Relaxed structures: Sc2ZrN2

In Sc2ZrN2, every Sc atom was replaced by Al, Y, In or Lu. Each began in the structure of Sc2ZrN2, and the atoms and the lattice relaxed within its symmetry.

Sc2ZrN2 (R-3m), relaxed in r2SCAN+D3(BJ) (our DFT code):
{"group": "R-3m", "cell": {"a": 3.222, "c": 23.789}, "sites": [["N", "6c", 0, 0, 0.3899], ["Sc", "6c", 0, 0, 0.2276], ["Zr", "3a", 0, 0, 0]]}

Sc2ZrN2 (R-3m), relaxed in rVV10 (our DFT code):
{"group": "R-3m", "cell": {"a": 3.257, "c": 23.977}, "sites": [["N", "6c", 0, 0, 0.3904], ["Sc", "6c", 0, 0, 0.2271], ["Zr", "3a", 0, 0, 0]]}

Sc2ZrN2 (R-3m), relaxed in vdW-DF3-opt2 (Quantum ESPRESSO):
{"group": "R-3m", "cell": {"a": 3.225, "c": 23.783}, "sites": [["N", "6c", 0, 0, 0.3902], ["Sc", "6c", 0, 0, 0.2277], ["Zr", "3a", 0, 0, 0]]}

Sc2ZrN2 (R-3m), relaxed in HSE06+D3(BJ) (our DFT code):
{"group": "R-3m", "cell": {"a": 3.185, "c": 23.489}, "sites": [["N", "6c", 0, 0, 0.3903], ["Sc", "6c", 0, 0, 0.2271], ["Zr", "3a", 0, 0, 0]]}

Sc2ZrN2 (R-3m), relaxed in optB88-vdW (CP2K):
{"group": "R-3m", "cell": {"a": 3.237, "c": 23.865}, "sites": [["N", "6c", 0, 0, 0.3901], ["Sc", "6c", 0, 0, 0.2277], ["Zr", "3a", 0, 0, 0]]}

Al2ZrN2 (R-3m), relaxed in rVV10 (our DFT code):
{"group": "R-3m", "cell": {"a": 3.022, "c": 22.716}, "sites": [["Al", "6c", 0, 0, 0.2194], ["N", "6c", 0, 0, 0.4072], ["Zr", "3a", 0, 0, 0]]}

Al2ZrN2 (R-3m), relaxed in HSE06+D3(BJ) (our DFT code):
{"group": "R-3m", "cell": {"a": 2.95, "c": 22.146}, "sites": [["Al", "6c", 0, 0, 0.2195], ["N", "6c", 0, 0, 0.4063], ["Zr", "3a", 0, 0, 0]]}

Al2ZrN2 (R-3m), relaxed in optB88-vdW (CP2K):
{"group": "R-3m", "cell": {"a": 3.006, "c": 22.567}, "sites": [["Al", "6c", 0, 0, 0.2195], ["N", "6c", 0, 0, 0.4067], ["Zr", "3a", 0, 0, 0]]}

Y2ZrN2 (R-3m), relaxed in rVV10 (our DFT code):
{"group": "R-3m", "cell": {"a": 3.419, "c": 25.578}, "sites": [["N", "6c", 0, 0, 0.3837], ["Y", "6c", 0, 0, 0.2295], ["Zr", "3a", 0, 0, 0]]}

Y2ZrN2 (R-3m), relaxed in HSE06+D3(BJ) (our DFT code):
{"group": "R-3m", "cell": {"a": 3.341, "c": 25.061}, "sites": [["N", "6c", 0, 0, 0.3837], ["Y", "6c", 0, 0, 0.2299], ["Zr", "3a", 0, 0, 0]]}

Y2ZrN2 (R-3m), relaxed in optB88-vdW (CP2K):
{"group": "R-3m", "cell": {"a": 3.395, "c": 25.457}, "sites": [["N", "6c", 0, 0, 0.3835], ["Y", "6c", 0, 0, 0.2299], ["Zr", "3a", 0, 0, 0]]}

In2ZrN2 (R-3m), relaxed in rVV10 (our DFT code):
{"group": "R-3m", "cell": {"a": 3.337, "c": 28.504}, "sites": [["In", "6c", 0, 0, 0.2305], ["N", "6c", 0, 0, 0.3745], ["Zr", "3a", 0, 0, 0]]}

In2ZrN2 (R-3m), relaxed in vdW-DF3-opt2 (Quantum ESPRESSO):
{"group": "R-3m", "cell": {"a": 3.298, "c": 28.167}, "sites": [["In", "6c", 0, 0, 0.2305], ["N", "6c", 0, 0, 0.3748], ["Zr", "3a", 0, 0, 0]]}

In2ZrN2 (R-3m), relaxed in HSE06+D3(BJ) (our DFT code):
{"group": "R-3m", "cell": {"a": 3.242, "c": 26.694}, "sites": [["In", "6c", 0, 0, 0.226], ["N", "6c", 0, 0, 0.3772], ["Zr", "3a", 0, 0, 0]]}

In2ZrN2 (R-3m), relaxed in optB88-vdW (CP2K):
{"group": "R-3m", "cell": {"a": 3.319, "c": 28.578}, "sites": [["In", "6c", 0, 0, 0.2311], ["N", "6c", 0, 0, 0.3741], ["Zr", "3a", 0, 0, 0]]}

Lu2ZrN2 (R-3m), relaxed in rVV10 (our DFT code):
{"group": "R-3m", "cell": {"a": 3.355, "c": 24.827}, "sites": [["Lu", "6c", 0, 0, 0.2274], ["N", "6c", 0, 0, 0.3866], ["Zr", "3a", 0, 0, 0]]}

Lu2ZrN2 (R-3m), relaxed in HSE06+D3(BJ) (our DFT code):
{"group": "R-3m", "cell": {"a": 3.29, "c": 24.42}, "sites": [["Lu", "6c", 0, 0, 0.2281], ["N", "6c", 0, 0, 0.3862], ["Zr", "3a", 0, 0, 0]]}

Lu2ZrN2 (R-3m), relaxed in optB88-vdW (CP2K):
{"group": "R-3m", "cell": {"a": 3.327, "c": 24.661}, "sites": [["Lu", "6c", 0, 0, 0.2275], ["N", "6c", 0, 0, 0.3868], ["Zr", "3a", 0, 0, 0]]}

Al2ZrN2 (R-3m), held on the lattice of Sc2ZrN2, relaxed in r2SCAN+D3(BJ) (our DFT code):
{"group": "R-3m", "cell": {"a": 3.222, "c": 23.788}, "sites": [["Al", "6c", 0, 0, 0.2249], ["N", "6c", 0, 0, 0.4064], ["Zr", "3a", 0, 0, 0]]}

Al2ZrN2 (R-3m), held on the lattice of Sc2ZrN2, relaxed in rVV10 (our DFT code):
{"group": "R-3m", "cell": {"a": 3.257, "c": 23.978}, "sites": [["Al", "6c", 0, 0, 0.2242], ["N", "6c", 0, 0, 0.4064], ["Zr", "3a", 0, 0, 0]]}

Al2ZrN2 (R-3m), held on the lattice of Sc2ZrN2, relaxed in HSE06+D3(BJ) (our DFT code):
{"group": "R-3m", "cell": {"a": 3.185, "c": 23.492}, "sites": [["Al", "6c", 0, 0, 0.2244], ["N", "6c", 0, 0, 0.4058], ["Zr", "3a", 0, 0, 0]]}

Al2ZrN2 (R-3m), held on the lattice of Sc2ZrN2, relaxed in optB88-vdW (CP2K):
{"group": "R-3m", "cell": {"a": 3.237, "c": 23.866}, "sites": [["Al", "6c", 0, 0, 0.2243], ["N", "6c", 0, 0, 0.4056], ["Zr", "3a", 0, 0, 0]]}
